Relaxed structures: Ta2Nb3CN4

In Ta2Nb3CN4, every Nb atom was replaced by V, Zr or W. Each began in the structure of Ta2Nb3CN4, and the atoms and the lattice relaxed within its symmetry.

Ta2W3CN4 (I4/mmm), held on the lattice of Ta2Nb3CN4, relaxed in PBEsol:
{"group": "I4/mmm", "cell": {"a": 3.098, "c": 22.151}, "sites": [["C", "2a", 0, 0, 0], ["N", "4e", 0, 0, 0.1923], ["N", "4e", 0, 0, 0.3975], ["Ta", "4e", 0, 0, 0.2949], ["W", "2b", 0, 0, 0.5], ["W", "4e", 0, 0, 0.0924]]}
